Relaxed structures: Y4SeS2

In Y4SeS2, every S atom was replaced by O or Te. Each began in the structure of Y4SeS2, and the atoms and the lattice relaxed within its symmetry.

Y4SeS2 (R-3m), relaxed in r2SCAN (our DFT code):
{"group": "R-3m", "cell": {"a": 3.907, "c": 38.461}, "sites": [["S", "6c", 0, 0, 0.4204], ["Se", "3a", 0, 0, 0], ["Y", "6c", 0, 0, 0.1286], ["Y", "6c", 0, 0, 0.2854]]}

Y4SeS2 (R-3m), relaxed in PBEsol (our DFT code):
{"group": "R-3m", "cell": {"a": 3.849, "c": 38.045}, "sites": [["S", "6c", 0, 0, 0.421], ["Se", "3a", 0, 0, 0], ["Y", "6c", 0, 0, 0.1284], ["Y", "6c", 0, 0, 0.2854]]}

Y4SeS2 (R-3m), relaxed in SG4 (VASP):
{"group": "R-3m", "cell": {"a": 3.844, "c": 38.05}, "sites": [["S", "6c", 0, 0, 0.4209], ["Se", "3a", 0, 0, 0], ["Y", "6c", 0, 0, 0.1282], ["Y", "6c", 0, 0, 0.2855]]}

Y4SeS2 (R-3m), relaxed in r2SCAN+D3(BJ)-ATM (our DFT code):
{"group": "R-3m", "cell": {"a": 3.89, "c": 38.325}, "sites": [["S", "6c", 0, 0, 0.4205], ["Se", "3a", 0, 0, 0], ["Y", "6c", 0, 0, 0.1287], ["Y", "6c", 0, 0, 0.2854]]}

Y4SeS2 (R-3m), relaxed in HSE06 (our DFT code):
{"group": "R-3m", "cell": {"a": 3.898, "c": 38.278}, "sites": [["S", "6c", 0, 0, 0.4203], ["Se", "3a", 0, 0, 0], ["Y", "6c", 0, 0, 0.1283], ["Y", "6c", 0, 0, 0.2851]]}

Y4SeS2 (R-3m), relaxed in LDA (CP2K):
{"group": "R-3m", "cell": {"a": 3.805, "c": 37.627}, "sites": [["S", "6c", 0, 0, 0.4212], ["Se", "3a", 0, 0, 0], ["Y", "6c", 0, 0, 0.1286], ["Y", "6c", 0, 0, 0.2854]]}

Y4SeO2 (R-3m), relaxed in PBEsol (our DFT code):
{"group": "R-3m", "cell": {"a": 3.582, "c": 35.729}, "sites": [["O", "6c", 0, 0, 0.4203], ["Se", "3a", 0, 0, 0], ["Y", "6c", 0, 0, 0.1253], ["Y", "6c", 0, 0, 0.2791]]}

Y4SeO2 (R-3m), relaxed in SG4 (VASP):
{"group": "R-3m", "cell": {"a": 3.581, "c": 35.77}, "sites": [["O", "6c", 0, 0, 0.4203], ["Se", "3a", 0, 0, 0], ["Y", "6c", 0, 0, 0.1252], ["Y", "6c", 0, 0, 0.2793]]}

Y4SeO2 (R-3m), relaxed in r2SCAN+D3(BJ)-ATM (our DFT code):
{"group": "R-3m", "cell": {"a": 3.627, "c": 35.749}, "sites": [["O", "6c", 0, 0, 0.4187], ["Se", "3a", 0, 0, 0], ["Y", "6c", 0, 0, 0.1257], ["Y", "6c", 0, 0, 0.2789]]}

Y4SeTe2 (R-3m), relaxed in r2SCAN (our DFT code):
{"group": "R-3m", "cell": {"a": 4.099, "c": 41.998}, "sites": [["Se", "3a", 0, 0, 0], ["Te", "6c", 0, 0, 0.4186], ["Y", "6c", 0, 0, 0.1342], ["Y", "6c", 0, 0, 0.2944]]}

Y4SeTe2 (R-3m), relaxed in SG4 (VASP):
{"group": "R-3m", "cell": {"a": 4.012, "c": 41.707}, "sites": [["Se", "3a", 0, 0, 0], ["Te", "6c", 0, 0, 0.4191], ["Y", "6c", 0, 0, 0.1342], ["Y", "6c", 0, 0, 0.2944]]}

Y4SeTe2 (R-3m), relaxed in r2SCAN+D3(BJ)-ATM (our DFT code):
{"group": "R-3m", "cell": {"a": 4.077, "c": 41.862}, "sites": [["Se", "3a", 0, 0, 0], ["Te", "6c", 0, 0, 0.4187], ["Y", "6c", 0, 0, 0.1342], ["Y", "6c", 0, 0, 0.2945]]}

Y4SeTe2 (R-3m), relaxed in HSE06 (our DFT code):
{"group": "R-3m", "cell": {"a": 4.084, "c": 41.916}, "sites": [["Se", "3a", 0, 0, 0], ["Te", "6c", 0, 0, 0.4184], ["Y", "6c", 0, 0, 0.1341], ["Y", "6c", 0, 0, 0.2945]]}

Y4SeTe2 (R-3m), relaxed in LDA (CP2K):
{"group": "R-3m", "cell": {"a": 3.988, "c": 41.156}, "sites": [["Se", "3a", 0, 0, 0], ["Te", "6c", 0, 0, 0.4193], ["Y", "6c", 0, 0, 0.1346], ["Y", "6c", 0, 0, 0.2944]]}
